Relaxed structures: La2Ir4GeSi3

In La2Ir4GeSi3, every Si atom was replaced by Sn or Pb. Each began in the structure of La2Ir4GeSi3, and the atoms and the lattice relaxed within its symmetry.

La2Ir4GeSn3 (P-4m2), relaxed in PBEsol (VASP):
{"group": "P-4m2", "cell": {"a": 4.418, "c": 10.661}, "sites": [["Ge", "1c", 0.5, 0.5, 0.5], ["Ir", "1a", 0, 0, 0], ["Ir", "1b", 0.5, 0.5, 0], ["Ir", "2g", 0, 0.5, 0.6243], ["La", "2g", 0, 0.5, 0.257], ["Sn", "1d", 0, 0, 0.5], ["Sn", "2g", 0, 0.5, 0.8664]]}

La2Ir4GePb3 (P-4m2), unstable to distortion according to a learned potential, relaxed in PBEsol (VASP):
{"group": "P-4m2", "cell": {"a": 4.476, "c": 10.907}, "sites": [["Ge", "1c", 0.5, 0.5, 0.5], ["Ir", "1a", 0, 0, 0], ["Ir", "1b", 0.5, 0.5, 0], ["Ir", "2g", 0, 0.5, 0.6226], ["La", "2g", 0, 0.5, 0.2588], ["Pb", "1d", 0, 0, 0.5], ["Pb", "2g", 0, 0.5, 0.864]]}
